Relaxed structures: SnGe3

A uniaxial stress strained SnGe3 along [0001]. Positive strain is tensile. The atoms and the rest of the lattice relaxed, so that the only stress is the imposed one.

SnGe3 (P3m1), -0.5% uniaxial strain along [0001], relaxed in LDA (VASP):
{"group": "P3m1", "cell": {"a": 4.102, "c": 13.643}, "sites": [["Ge", "1a", 0, 0, 0.0818], ["Ge", "1a", 0, 0, 0.6124], ["Ge", "1a", 0, 0, 0.9034], ["Ge", "1b", "1/3", "2/3", 0.6674], ["Ge", "1b", "1/3", "2/3", 0.848], ["Ge", "1c", "2/3", "1/3", 0.1365], ["Sn", "1a", 0, 0, 0.4223], ["Sn", "1c", "2/3", "1/3", 0.3281]]}

SnGe3 (P3m1), +0.5% uniaxial strain along [0001], relaxed in LDA (VASP):
{"group": "P3m1", "cell": {"a": 4.094, "c": 13.78}, "sites": [["Ge", "1a", 0, 0, 0.0813], ["Ge", "1a", 0, 0, 0.6121], ["Ge", "1a", 0, 0, 0.9039], ["Ge", "1b", "1/3", "2/3", 0.6679], ["Ge", "1b", "1/3", "2/3", 0.8477], ["Ge", "1c", "2/3", "1/3", 0.1368], ["Sn", "1a", 0, 0, 0.4228], ["Sn", "1c", "2/3", "1/3", 0.3276]]}

SnGe3 (P3m1), +1% uniaxial strain along [0001], relaxed in LDA (VASP):
{"group": "P3m1", "cell": {"a": 4.089, "c": 13.849}, "sites": [["Ge", "1a", 0, 0, 0.081], ["Ge", "1a", 0, 0, 0.6119], ["Ge", "1a", 0, 0, 0.9041], ["Ge", "1b", "1/3", "2/3", 0.6682], ["Ge", "1b", "1/3", "2/3", 0.8475], ["Ge", "1c", "2/3", "1/3", 0.1369], ["Sn", "1a", 0, 0, 0.4231], ["Sn", "1c", "2/3", "1/3", 0.3273]]}

SnGe3 (P3m1), +1% uniaxial strain along [0001], other dimensions held, relaxed in LDA (VASP):
{"group": "P3m1", "cell": {"a": 4.099, "c": 13.849}, "sites": [["Ge", "1a", 0, 0, 0.0812], ["Ge", "1a", 0, 0, 0.6119], ["Ge", "1a", 0, 0, 0.904], ["Ge", "1b", "1/3", "2/3", 0.6681], ["Ge", "1b", "1/3", "2/3", 0.8476], ["Ge", "1c", "2/3", "1/3", 0.1369], ["Sn", "1a", 0, 0, 0.4229], ["Sn", "1c", "2/3", "1/3", 0.3275]]}
